Relaxed structures: Al3PSb2

In Al3PSb2, every Sb atom was replaced by As or Bi. Each began in the structure of Al3PSb2, and the atoms and the lattice relaxed within its symmetry.

Al3PSb2 (P3m1), relaxed in AM05 (VASP):
{"group": "P3m1", "cell": {"a": 4.191, "c": 20.732}, "sites": [["Al", "1a", 0, 0, 0.167], ["Al", "1a", 0, 0, 0.5204], ["Al", "1a", 0, 0, 0.8136], ["Al", "1c", "2/3", "1/3", 0.3434], ["Al", "1c", "2/3", "1/3", 0.6674], ["Al", "1c", "2/3", "1/3", 0.9905], ["P", "1a", 0, 0, 0.6355], ["P", "1c", "2/3", "1/3", 0.7825], ["Sb", "1a", 0, 0, 0.2957], ["Sb", "1a", 0, 0, 0.9427], ["Sb", "1c", "2/3", "1/3", 0.1192], ["Sb", "1c", "2/3", "1/3", 0.4719]]}

Al3PSb2 (P3m1), relaxed in LAK (VASP):
{"group": "P3m1", "cell": {"a": 4.236, "c": 21.009}, "sites": [["Al", "1a", 0, 0, 0.167], ["Al", "1a", 0, 0, 0.5202], ["Al", "1a", 0, 0, 0.8142], ["Al", "1c", "2/3", "1/3", 0.3431], ["Al", "1c", "2/3", "1/3", 0.6679], ["Al", "1c", "2/3", "1/3", 0.9909], ["P", "1a", 0, 0, 0.6344], ["P", "1c", "2/3", "1/3", 0.782], ["Sb", "1a", 0, 0, 0.2956], ["Sb", "1a", 0, 0, 0.9433], ["Sb", "1c", "2/3", "1/3", 0.1195], ["Sb", "1c", "2/3", "1/3", 0.4717]]}

Al3PSb2 (P3m1), relaxed in B1WC (VASP):
{"group": "P3m1", "cell": {"a": 4.163, "c": 20.625}, "sites": [["Al", "1a", 0, 0, 0.167], ["Al", "1a", 0, 0, 0.5202], ["Al", "1a", 0, 0, 0.8141], ["Al", "1c", "2/3", "1/3", 0.3432], ["Al", "1c", "2/3", "1/3", 0.6674], ["Al", "1c", "2/3", "1/3", 0.9908], ["P", "1a", 0, 0, 0.6352], ["P", "1c", "2/3", "1/3", 0.7826], ["Sb", "1a", 0, 0, 0.2955], ["Sb", "1a", 0, 0, 0.9429], ["Sb", "1c", "2/3", "1/3", 0.1193], ["Sb", "1c", "2/3", "1/3", 0.4716]]}

Al3PSb2 (P3m1), relaxed in HSE06 (VASP):
{"group": "P3m1", "cell": {"a": 4.186, "c": 20.718}, "sites": [["Al", "1a", 0, 0, 0.167], ["Al", "1a", 0, 0, 0.5198], ["Al", "1a", 0, 0, 0.8143], ["Al", "1c", "2/3", "1/3", 0.343], ["Al", "1c", "2/3", "1/3", 0.6675], ["Al", "1c", "2/3", "1/3", 0.9909], ["P", "1a", 0, 0, 0.6348], ["P", "1c", "2/3", "1/3", 0.7825], ["Sb", "1a", 0, 0, 0.2956], ["Sb", "1a", 0, 0, 0.9433], ["Sb", "1c", "2/3", "1/3", 0.1195], ["Sb", "1c", "2/3", "1/3", 0.4715]]}

Al3PSb2 (P3m1), relaxed in LDA (CP2K):
{"group": "P3m1", "cell": {"a": 4.143, "c": 20.523}, "sites": [["Al", "1a", 0, 0, 0.167], ["Al", "1a", 0, 0, 0.5193], ["Al", "1a", 0, 0, 0.8148], ["Al", "1c", "2/3", "1/3", 0.3428], ["Al", "1c", "2/3", "1/3", 0.6674], ["Al", "1c", "2/3", "1/3", 0.9911], ["P", "1a", 0, 0, 0.6347], ["P", "1c", "2/3", "1/3", 0.7828], ["Sb", "1a", 0, 0, 0.2955], ["Sb", "1a", 0, 0, 0.9436], ["Sb", "1c", "2/3", "1/3", 0.1196], ["Sb", "1c", "2/3", "1/3", 0.4712]]}

Al3PAs2 (P3m1), relaxed in r2SCAN (our DFT code):
{"group": "P3m1", "cell": {"a": 3.958, "c": 19.534}, "sites": [["Al", "1a", 0, 0, 0.1668], ["Al", "1a", 0, 0, 0.5061], ["Al", "1a", 0, 0, 0.8275], ["Al", "1c", "2/3", "1/3", 0.3363], ["Al", "1c", "2/3", "1/3", 0.6669], ["Al", "1c", "2/3", "1/3", 0.9972], ["As", "1a", 0, 0, 0.2928], ["As", "1a", 0, 0, 0.9537], ["As", "1c", "2/3", "1/3", 0.1233], ["As", "1c", "2/3", "1/3", 0.4623], ["P", "1a", 0, 0, 0.628], ["P", "1c", "2/3", "1/3", 0.789]]}

Al3PAs2 (P3m1), relaxed in PBEsol (our DFT code):
{"group": "P3m1", "cell": {"a": 3.955, "c": 19.505}, "sites": [["Al", "1a", 0, 0, 0.1667], ["Al", "1a", 0, 0, 0.5064], ["Al", "1a", 0, 0, 0.8271], ["Al", "1c", "2/3", "1/3", 0.3365], ["Al", "1c", "2/3", "1/3", 0.6668], ["Al", "1c", "2/3", "1/3", 0.997], ["As", "1a", 0, 0, 0.2929], ["As", "1a", 0, 0, 0.9533], ["As", "1c", "2/3", "1/3", 0.1232], ["As", "1c", "2/3", "1/3", 0.4626], ["P", "1a", 0, 0, 0.6284], ["P", "1c", "2/3", "1/3", 0.7889]]}

Al3PAs2 (P3m1), relaxed in AM05 (VASP):
{"group": "P3m1", "cell": {"a": 3.963, "c": 19.53}, "sites": [["Al", "1a", 0, 0, 0.1667], ["Al", "1a", 0, 0, 0.5066], ["Al", "1a", 0, 0, 0.8268], ["Al", "1c", "2/3", "1/3", 0.3365], ["Al", "1c", "2/3", "1/3", 0.6668], ["Al", "1c", "2/3", "1/3", 0.9968], ["As", "1a", 0, 0, 0.293], ["As", "1a", 0, 0, 0.9532], ["As", "1c", "2/3", "1/3", 0.1231], ["As", "1c", "2/3", "1/3", 0.4628], ["P", "1a", 0, 0, 0.6285], ["P", "1c", "2/3", "1/3", 0.7888]]}

Al3PAs2 (P3m1), relaxed in LAK (VASP):
{"group": "P3m1", "cell": {"a": 3.987, "c": 19.69}, "sites": [["Al", "1a", 0, 0, 0.1668], ["Al", "1a", 0, 0, 0.5067], ["Al", "1a", 0, 0, 0.8269], ["Al", "1c", "2/3", "1/3", 0.3365], ["Al", "1c", "2/3", "1/3", 0.6672], ["Al", "1c", "2/3", "1/3", 0.9968], ["As", "1a", 0, 0, 0.293], ["As", "1a", 0, 0, 0.9532], ["As", "1c", "2/3", "1/3", 0.1231], ["As", "1c", "2/3", "1/3", 0.4627], ["P", "1a", 0, 0, 0.6282], ["P", "1c", "2/3", "1/3", 0.7887]]}

Al3PAs2 (P3m1), relaxed in B1WC (VASP):
{"group": "P3m1", "cell": {"a": 3.939, "c": 19.431}, "sites": [["Al", "1a", 0, 0, 0.1667], ["Al", "1a", 0, 0, 0.5064], ["Al", "1a", 0, 0, 0.8272], ["Al", "1c", "2/3", "1/3", 0.3364], ["Al", "1c", "2/3", "1/3", 0.6668], ["Al", "1c", "2/3", "1/3", 0.997], ["As", "1a", 0, 0, 0.2929], ["As", "1a", 0, 0, 0.9534], ["As", "1c", "2/3", "1/3", 0.1232], ["As", "1c", "2/3", "1/3", 0.4625], ["P", "1a", 0, 0, 0.6283], ["P", "1c", "2/3", "1/3", 0.7889]]}

Al3PAs2 (P3m1), relaxed in HSE06 (VASP):
{"group": "P3m1", "cell": {"a": 3.957, "c": 19.505}, "sites": [["Al", "1a", 0, 0, 0.1667], ["Al", "1a", 0, 0, 0.5063], ["Al", "1a", 0, 0, 0.8272], ["Al", "1c", "2/3", "1/3", 0.3364], ["Al", "1c", "2/3", "1/3", 0.6668], ["Al", "1c", "2/3", "1/3", 0.997], ["As", "1a", 0, 0, 0.2929], ["As", "1a", 0, 0, 0.9535], ["As", "1c", "2/3", "1/3", 0.1233], ["As", "1c", "2/3", "1/3", 0.4626], ["P", "1a", 0, 0, 0.6282], ["P", "1c", "2/3", "1/3", 0.7889]]}

Al3PAs2 (P3m1), relaxed in LDA (CP2K):
{"group": "P3m1", "cell": {"a": 3.924, "c": 19.372}, "sites": [["Al", "1a", 0, 0, 0.1668], ["Al", "1a", 0, 0, 0.5062], ["Al", "1a", 0, 0, 0.8274], ["Al", "1c", "2/3", "1/3", 0.3364], ["Al", "1c", "2/3", "1/3", 0.6668], ["Al", "1c", "2/3", "1/3", 0.9971], ["As", "1a", 0, 0, 0.2929], ["As", "1a", 0, 0, 0.9536], ["As", "1c", "2/3", "1/3", 0.1233], ["As", "1c", "2/3", "1/3", 0.4624], ["P", "1a", 0, 0, 0.6281], ["P", "1c", "2/3", "1/3", 0.7889]]}

Al3PBi2 (P3m1), relaxed in r2SCAN (our DFT code):
{"group": "P3m1", "cell": {"a": 4.272, "c": 21.203}, "sites": [["Al", "1a", 0, 0, 0.1671], ["Al", "1a", 0, 0, 0.5248], ["Al", "1a", 0, 0, 0.8097], ["Al", "1c", "2/3", "1/3", 0.3457], ["Al", "1c", "2/3", "1/3", 0.668], ["Al", "1c", "2/3", "1/3", 0.9884], ["Bi", "1a", 0, 0, 0.2964], ["Bi", "1a", 0, 0, 0.9395], ["Bi", "1c", "2/3", "1/3", 0.1179], ["Bi", "1c", "2/3", "1/3", 0.4746], ["P", "1a", 0, 0, 0.6371], ["P", "1c", "2/3", "1/3", 0.7806]]}

Al3PBi2 (P3m1), relaxed in PBEsol (our DFT code):
{"group": "P3m1", "cell": {"a": 4.261, "c": 21.164}, "sites": [["Al", "1a", 0, 0, 0.1672], ["Al", "1a", 0, 0, 0.526], ["Al", "1a", 0, 0, 0.8081], ["Al", "1c", "2/3", "1/3", 0.3466], ["Al", "1c", "2/3", "1/3", 0.6678], ["Al", "1c", "2/3", "1/3", 0.9877], ["Bi", "1a", 0, 0, 0.2966], ["Bi", "1a", 0, 0, 0.9383], ["Bi", "1c", "2/3", "1/3", 0.1174], ["Bi", "1c", "2/3", "1/3", 0.4754], ["P", "1a", 0, 0, 0.6384], ["P", "1c", "2/3", "1/3", 0.7805]]}

Al3PBi2 (P3m1), relaxed in AM05 (VASP):
{"group": "P3m1", "cell": {"a": 4.269, "c": 21.181}, "sites": [["Al", "1a", 0, 0, 0.1671], ["Al", "1a", 0, 0, 0.526], ["Al", "1a", 0, 0, 0.8081], ["Al", "1c", "2/3", "1/3", 0.3465], ["Al", "1c", "2/3", "1/3", 0.6677], ["Al", "1c", "2/3", "1/3", 0.9877], ["Bi", "1a", 0, 0, 0.2966], ["Bi", "1a", 0, 0, 0.9384], ["Bi", "1c", "2/3", "1/3", 0.1174], ["Bi", "1c", "2/3", "1/3", 0.4754], ["P", "1a", 0, 0, 0.6383], ["P", "1c", "2/3", "1/3", 0.7804]]}

Al3PBi2 (P3m1), relaxed in LAK (VASP):
{"group": "P3m1", "cell": {"a": 4.334, "c": 21.583}, "sites": [["Al", "1a", 0, 0, 0.1669], ["Al", "1a", 0, 0, 0.5263], ["Al", "1a", 0, 0, 0.8087], ["Al", "1c", "2/3", "1/3", 0.3464], ["Al", "1c", "2/3", "1/3", 0.6684], ["Al", "1c", "2/3", "1/3", 0.9877], ["Bi", "1a", 0, 0, 0.2967], ["Bi", "1a", 0, 0, 0.9388], ["Bi", "1c", "2/3", "1/3", 0.1176], ["Bi", "1c", "2/3", "1/3", 0.4756], ["P", "1a", 0, 0, 0.6373], ["P", "1c", "2/3", "1/3", 0.7795]]}

Al3PBi2 (P3m1), relaxed in LDA (CP2K):
{"group": "P3m1", "cell": {"a": 4.22, "c": 20.901}, "sites": [["Al", "1a", 0, 0, 0.167], ["Al", "1a", 0, 0, 0.524], ["Al", "1a", 0, 0, 0.81], ["Al", "1c", "2/3", "1/3", 0.3454], ["Al", "1c", "2/3", "1/3", 0.6677], ["Al", "1c", "2/3", "1/3", 0.9886], ["Bi", "1a", 0, 0, 0.2965], ["Bi", "1a", 0, 0, 0.94], ["Bi", "1c", "2/3", "1/3", 0.1182], ["Bi", "1c", "2/3", "1/3", 0.4744], ["P", "1a", 0, 0, 0.6371], ["P", "1c", "2/3", "1/3", 0.781]]}

Al3PAs2 (P3m1), held on the lattice of Al3PSb2, relaxed in r2SCAN (our DFT code):
{"group": "P3m1", "cell": {"a": 4.19, "c": 20.761}, "sites": [["Al", "1a", 0, 0, 0.1666], ["Al", "1a", 0, 0, 0.5062], ["Al", "1a", 0, 0, 0.8273], ["Al", "1c", "2/3", "1/3", 0.3364], ["Al", "1c", "2/3", "1/3", 0.6669], ["Al", "1c", "2/3", "1/3", 0.9968], ["As", "1a", 0, 0, 0.2934], ["As", "1a", 0, 0, 0.9538], ["As", "1c", "2/3", "1/3", 0.1236], ["As", "1c", "2/3", "1/3", 0.463], ["P", "1a", 0, 0, 0.6276], ["P", "1c", "2/3", "1/3", 0.7882]]}

Al3PAs2 (P3m1), held on the lattice of Al3PSb2, relaxed in PBEsol (our DFT code):
{"group": "P3m1", "cell": {"a": 4.178, "c": 20.683}, "sites": [["Al", "1a", 0, 0, 0.1666], ["Al", "1a", 0, 0, 0.5065], ["Al", "1a", 0, 0, 0.8269], ["Al", "1c", "2/3", "1/3", 0.3366], ["Al", "1c", "2/3", "1/3", 0.6668], ["Al", "1c", "2/3", "1/3", 0.9967], ["As", "1a", 0, 0, 0.2934], ["As", "1a", 0, 0, 0.9535], ["As", "1c", "2/3", "1/3", 0.1235], ["As", "1c", "2/3", "1/3", 0.4632], ["P", "1a", 0, 0, 0.6279], ["P", "1c", "2/3", "1/3", 0.7882]]}

Al3PAs2 (P3m1), held on the lattice of Al3PSb2, relaxed in AM05 (VASP):
{"group": "P3m1", "cell": {"a": 4.191, "c": 20.731}, "sites": [["Al", "1a", 0, 0, 0.1666], ["Al", "1a", 0, 0, 0.5067], ["Al", "1a", 0, 0, 0.8267], ["Al", "1c", "2/3", "1/3", 0.3366], ["Al", "1c", "2/3", "1/3", 0.6668], ["Al", "1c", "2/3", "1/3", 0.9966], ["As", "1a", 0, 0, 0.2935], ["As", "1a", 0, 0, 0.9535], ["As", "1c", "2/3", "1/3", 0.1235], ["As", "1c", "2/3", "1/3", 0.4634], ["P", "1a", 0, 0, 0.628], ["P", "1c", "2/3", "1/3", 0.7881]]}

Al3PAs2 (P3m1), held on the lattice of Al3PSb2, relaxed in LAK (VASP):
{"group": "P3m1", "cell": {"a": 4.236, "c": 21.008}, "sites": [["Al", "1a", 0, 0, 0.1666], ["Al", "1a", 0, 0, 0.507], ["Al", "1a", 0, 0, 0.8265], ["Al", "1c", "2/3", "1/3", 0.3367], ["Al", "1c", "2/3", "1/3", 0.667], ["Al", "1c", "2/3", "1/3", 0.9964], ["As", "1a", 0, 0, 0.2937], ["As", "1a", 0, 0, 0.9533], ["As", "1c", "2/3", "1/3", 0.1235], ["As", "1c", "2/3", "1/3", 0.4637], ["P", "1a", 0, 0, 0.6278], ["P", "1c", "2/3", "1/3", 0.7876]]}

Al3PAs2 (P3m1), held on the lattice of Al3PSb2, relaxed in B1WC (VASP):
{"group": "P3m1", "cell": {"a": 4.163, "c": 20.625}, "sites": [["Al", "1a", 0, 0, 0.1666], ["Al", "1a", 0, 0, 0.5064], ["Al", "1a", 0, 0, 0.8271], ["Al", "1c", "2/3", "1/3", 0.3365], ["Al", "1c", "2/3", "1/3", 0.6668], ["Al", "1c", "2/3", "1/3", 0.9968], ["As", "1a", 0, 0, 0.2934], ["As", "1a", 0, 0, 0.9537], ["As", "1c", "2/3", "1/3", 0.1235], ["As", "1c", "2/3", "1/3", 0.4631], ["P", "1a", 0, 0, 0.6278], ["P", "1c", "2/3", "1/3", 0.7882]]}

Al3PAs2 (P3m1), held on the lattice of Al3PSb2, relaxed in HSE06 (VASP):
{"group": "P3m1", "cell": {"a": 4.186, "c": 20.718}, "sites": [["Al", "1a", 0, 0, 0.1666], ["Al", "1a", 0, 0, 0.5063], ["Al", "1a", 0, 0, 0.827], ["Al", "1c", "2/3", "1/3", 0.3364], ["Al", "1c", "2/3", "1/3", 0.6668], ["Al", "1c", "2/3", "1/3", 0.9967], ["As", "1a", 0, 0, 0.2934], ["As", "1a", 0, 0, 0.9538], ["As", "1c", "2/3", "1/3", 0.1236], ["As", "1c", "2/3", "1/3", 0.4632], ["P", "1a", 0, 0, 0.6278], ["P", "1c", "2/3", "1/3", 0.7882]]}

Al3PAs2 (P3m1), held on the lattice of Al3PSb2, relaxed in LDA (CP2K):
{"group": "P3m1", "cell": {"a": 4.143, "c": 20.523}, "sites": [["Al", "1a", 0, 0, 0.1666], ["Al", "1a", 0, 0, 0.5062], ["Al", "1a", 0, 0, 0.8272], ["Al", "1c", "2/3", "1/3", 0.3364], ["Al", "1c", "2/3", "1/3", 0.6668], ["Al", "1c", "2/3", "1/3", 0.9968], ["As", "1a", 0, 0, 0.2933], ["As", "1a", 0, 0, 0.9538], ["As", "1c", "2/3", "1/3", 0.1235], ["As", "1c", "2/3", "1/3", 0.463], ["P", "1a", 0, 0, 0.6277], ["P", "1c", "2/3", "1/3", 0.7882]]}
